Relaxed structures: Sn2CSe6

Hydrostatic pressure was applied to Sn2CSe6. The atoms and the lattice relaxed at each pressure.

Sn2CSe6 (C222), at 1.5 GPa, relaxed in PBE (VASP):
{"group": "C222", "cell": {"a": 6.301, "b": 12.978, "c": 7.251}, "sites": [["C", "2c", 0, 0.5, 0.5], ["Se", "4g", 0, 0.136, 0], ["Se", "8l", 0.2299, 0.4316, 0.6441], ["Sn", "4k", 0.25, 0.25, 0.8068]]}

Sn2CSe6 (C222), at 3 GPa, relaxed in PBE (VASP):
{"group": "C222", "cell": {"a": 6.071, "b": 12.901, "c": 7.211}, "sites": [["C", "2c", 0, 0.5, 0.5], ["Se", "4g", 0, 0.1328, 0], ["Se", "8l", 0.2357, 0.431, 0.6444], ["Sn", "4k", 0.25, 0.25, 0.8054]]}

Sn2CSe6 (C222), at 4.5 GPa, relaxed in PBE (VASP):
{"group": "C222", "cell": {"a": 5.885, "b": 12.843, "c": 7.179}, "sites": [["C", "2c", 0, 0.5, 0.5], ["Se", "4g", 0, 0.1302, 0], ["Se", "8l", 0.24, 0.4305, 0.6449], ["Sn", "4k", 0.25, 0.25, 0.8043]]}
